Relaxed structures: MgSc2Sn

One point defect at a time was put into MgSc2Sn: Mg vacancy; Mg-on-Sc antisite; B interstitial. The perfect cell has 32 atoms. Its lattice was held, and the atoms relaxed.

A neutral Mg vacancy in MgSc2Sn (P4/mmm), 32-atom cell, relaxed in r2SCAN:
{"group": "I4/mmm", "cell": {"a": 9.08, "c": 17.235}, "sites": [["Mg", "2b", 0, 0, 0.5], ["Mg", "4c", 0, 0.5, 0], ["Mg", "4d", 0, 0.5, 0.25], ["Mg", "4e", 0, 0, 0.2478], ["Sc", "16n", 0, 0.2459, 0.1203], ["Sc", "16n", 0, 0.2502, 0.3743], ["Sn", "8f", 0.25, 0.25, 0.25], ["Sn", "8h", 0.2472, 0.2472, 0.5]]}

A neutral Mg vacancy in MgSc2Sn (P4/mmm), 32-atom cell, relaxed in PBEsol:
{"group": "I4/mmm", "cell": {"a": 8.991, "c": 17.071}, "sites": [["Mg", "2b", 0, 0, 0.5], ["Mg", "4c", 0, 0.5, 0], ["Mg", "4d", 0, 0.5, 0.25], ["Mg", "4e", 0, 0, 0.2483], ["Sc", "16n", 0, 0.2454, 0.1202], ["Sc", "16n", 0, 0.2504, 0.3744], ["Sn", "8f", 0.25, 0.25, 0.25], ["Sn", "8h", 0.2472, 0.2472, 0.5]]}

A neutral Mg-on-Sc antisite in MgSc2Sn (P4/mmm), 32-atom cell, relaxed in r2SCAN:
{"group": "Immm", "cell": {"a": 9.08, "b": 9.08, "c": 17.235}, "sites": [["Mg", "2a", 0, 0, 0], ["Mg", "8m", 0.2441, 0, 0.1243], ["Mg", "8m", 0.2478, 0.5, 0.1251], ["Sc", "2b", 0, 0.5, 0.5], ["Sc", "2c", 0, 0, 0.5], ["Sc", "2d", 0, 0.5, 0], ["Sc", "4i", 0, 0, 0.2525], ["Sc", "4j", 0, 0.5, 0.2546], ["Sc", "8k", 0.25, 0.25, 0.25], ["Sc", "8n", 0.2448, 0.2484, 0], ["Sn", "8l", 0, 0.2481, 0.3762], ["Sn", "8l", 0, 0.2527, 0.1267]]}

A neutral Mg-on-Sc antisite in MgSc2Sn (P4/mmm), 32-atom cell, relaxed in PBEsol:
{"group": "Immm", "cell": {"a": 8.991, "b": 8.991, "c": 17.071}, "sites": [["Mg", "2a", 0, 0, 0], ["Mg", "8m", 0.2444, 0, 0.1244], ["Mg", "8m", 0.2479, 0.5, 0.1252], ["Sc", "2b", 0, 0.5, 0.5], ["Sc", "2c", 0, 0, 0.5], ["Sc", "2d", 0, 0.5, 0], ["Sc", "4i", 0, 0, 0.2527], ["Sc", "4j", 0, 0.5, 0.2546], ["Sc", "8k", 0.25, 0.25, 0.25], ["Sc", "8n", 0.2449, 0.249, 0], ["Sn", "8l", 0, 0.2484, 0.3763], ["Sn", "8l", 0, 0.253, 0.1268]]}

A neutral B interstitial in MgSc2Sn (P4/mmm), 32-atom cell, relaxed in r2SCAN:
{"group": "I4/mmm", "cell": {"a": 9.08, "c": 17.235}, "sites": [["B", "2b", 0, 0, 0.5], ["Mg", "16m", 0.2476, 0.2476, 0.1262], ["Sc", "8i", 0, 0.2486, 0], ["Sc", "8j", 0, 0.2529, 0.5], ["Sc", "16n", 0, 0.2508, 0.2514], ["Sn", "4e", 0, 0, 0.1255], ["Sn", "4e", 0, 0, 0.3672], ["Sn", "8g", 0, 0.5, 0.1257]]}

A neutral B interstitial in MgSc2Sn (P4/mmm), 32-atom cell, relaxed in PBEsol:
{"group": "I4/mmm", "cell": {"a": 8.991, "c": 17.071}, "sites": [["B", "2b", 0, 0, 0.5], ["Mg", "16m", 0.2482, 0.2482, 0.126], ["Sc", "8i", 0, 0.2485, 0], ["Sc", "8j", 0, 0.2542, 0.5], ["Sc", "16n", 0, 0.2512, 0.2509], ["Sn", "4e", 0, 0, 0.1257], ["Sn", "4e", 0, 0, 0.3674], ["Sn", "8g", 0, 0.5, 0.1257]]}
